Relaxed structures: Ti2Te

In Ti2Te, every Ti atom was replaced by V or Hf. Each began in the structure of Ti2Te, and the atoms and the lattice relaxed within its symmetry.

Ti2Te (I4/mmm), relaxed in AM05 (Quantum ESPRESSO):
{"group": "I4/mmm", "cell": {"a": 3.494, "c": 8.732}, "sites": [["Te", "2a", 0, 0, 0], ["Ti", "4e", 0, 0, 0.3307]]}

Ti2Te (I4/mmm), relaxed in TM (VASP):
{"group": "I4/mmm", "cell": {"a": 3.499, "c": 8.741}, "sites": [["Te", "2a", 0, 0, 0], ["Ti", "4e", 0, 0, 0.3314]]}

Ti2Te (I4/mmm), relaxed in MS2 (GPAW):
{"group": "I4/mmm", "cell": {"a": 3.499, "c": 8.745}, "sites": [["Te", "2a", 0, 0, 0], ["Ti", "4e", 0, 0, 0.3316]]}

Ti2Te (I4/mmm), relaxed in LDA (SIESTA):
{"group": "I4/mmm", "cell": {"a": 3.472, "c": 8.696}, "sites": [["Te", "2a", 0, 0, 0], ["Ti", "4e", 0, 0, 0.3296]]}

V2Te (I4/mmm), relaxed in PBEsol (our DFT code):
{"group": "I4/mmm", "cell": {"a": 3.328, "c": 8.39}, "sites": [["Te", "2a", 0, 0, 0], ["V", "4e", 0, 0, 0.324]]}

V2Te (I4/mmm), relaxed in AM05 (Quantum ESPRESSO):
{"group": "I4/mmm", "cell": {"a": 3.325, "c": 8.438}, "sites": [["Te", "2a", 0, 0, 0], ["V", "4e", 0, 0, 0.3236]]}

V2Te (I4/mmm), relaxed in TM (VASP):
{"group": "I4/mmm", "cell": {"a": 3.33, "c": 8.424}, "sites": [["Te", "2a", 0, 0, 0], ["V", "4e", 0, 0, 0.324]]}

V2Te (I4/mmm), relaxed in MS2 (GPAW):
{"group": "I4/mmm", "cell": {"a": 3.337, "c": 8.444}, "sites": [["Te", "2a", 0, 0, 0], ["V", "4e", 0, 0, 0.3228]]}

V2Te (I4/mmm), relaxed in HSE06 (our DFT code):
{"group": "I4/mmm", "cell": {"a": 3.334, "c": 8.351}, "sites": [["Te", "2a", 0, 0, 0], ["V", "4e", 0, 0, 0.3226]]}

V2Te (I4/mmm), relaxed in LDA (SIESTA):
{"group": "I4/mmm", "cell": {"a": 3.308, "c": 8.439}, "sites": [["Te", "2a", 0, 0, 0], ["V", "4e", 0, 0, 0.322]]}

Hf2Te (I4/mmm), relaxed in r2SCAN (our DFT code):
{"group": "I4/mmm", "cell": {"a": 3.701, "c": 9.544}, "sites": [["Hf", "4e", 0, 0, 0.3348], ["Te", "2a", 0, 0, 0]]}

Hf2Te (I4/mmm), relaxed in PBEsol (our DFT code):
{"group": "I4/mmm", "cell": {"a": 3.661, "c": 9.497}, "sites": [["Hf", "4e", 0, 0, 0.3343], ["Te", "2a", 0, 0, 0]]}

Hf2Te (I4/mmm), relaxed in AM05 (Quantum ESPRESSO):
{"group": "I4/mmm", "cell": {"a": 3.661, "c": 9.502}, "sites": [["Hf", "4e", 0, 0, 0.3346], ["Te", "2a", 0, 0, 0]]}

Hf2Te (I4/mmm), relaxed in TM (VASP):
{"group": "I4/mmm", "cell": {"a": 3.657, "c": 9.488}, "sites": [["Hf", "4e", 0, 0, 0.335], ["Te", "2a", 0, 0, 0]]}

Hf2Te (I4/mmm), relaxed in MS2 (GPAW):
{"group": "I4/mmm", "cell": {"a": 3.655, "c": 9.477}, "sites": [["Hf", "4e", 0, 0, 0.3348], ["Te", "2a", 0, 0, 0]]}

Hf2Te (I4/mmm), relaxed in HSE06 (our DFT code):
{"group": "I4/mmm", "cell": {"a": 3.696, "c": 9.555}, "sites": [["Hf", "4e", 0, 0, 0.3354], ["Te", "2a", 0, 0, 0]]}

Hf2Te (I4/mmm), relaxed in LDA (SIESTA):
{"group": "I4/mmm", "cell": {"a": 3.635, "c": 9.436}, "sites": [["Hf", "4e", 0, 0, 0.3332], ["Te", "2a", 0, 0, 0]]}

Hf2Te (I4/mmm), held on the lattice of Ti2Te, relaxed in r2SCAN (our DFT code):
{"group": "I4/mmm", "cell": {"a": 3.536, "c": 8.755}, "sites": [["Hf", "4e", 0, 0, 0.3338], ["Te", "2a", 0, 0, 0]]}

Hf2Te (I4/mmm), held on the lattice of Ti2Te, relaxed in PBEsol (our DFT code):
{"group": "I4/mmm", "cell": {"a": 3.492, "c": 8.708}, "sites": [["Hf", "4e", 0, 0, 0.3338], ["Te", "2a", 0, 0, 0]]}

Hf2Te (I4/mmm), held on the lattice of Ti2Te, relaxed in AM05 (Quantum ESPRESSO):
{"group": "I4/mmm", "cell": {"a": 3.494, "c": 8.733}, "sites": [["Hf", "4e", 0, 0, 0.3337], ["Te", "2a", 0, 0, 0]]}

Hf2Te (I4/mmm), held on the lattice of Ti2Te, relaxed in TM (VASP):
{"group": "I4/mmm", "cell": {"a": 3.498, "c": 8.739}, "sites": [["Hf", "4e", 0, 0, 0.334], ["Te", "2a", 0, 0, 0]]}

Hf2Te (I4/mmm), held on the lattice of Ti2Te, relaxed in MS2 (GPAW):
{"group": "I4/mmm", "cell": {"a": 3.499, "c": 8.745}, "sites": [["Hf", "4e", 0, 0, 0.334], ["Te", "2a", 0, 0, 0]]}

Hf2Te (I4/mmm), held on the lattice of Ti2Te, relaxed in HSE06 (our DFT code):
{"group": "I4/mmm", "cell": {"a": 3.516, "c": 8.665}, "sites": [["Hf", "4e", 0, 0, 0.334], ["Te", "2a", 0, 0, 0]]}

Hf2Te (I4/mmm), held on the lattice of Ti2Te, relaxed in LDA (SIESTA):
{"group": "I4/mmm", "cell": {"a": 3.472, "c": 8.697}, "sites": [["Hf", "4e", 0, 0, 0.333], ["Te", "2a", 0, 0, 0]]}
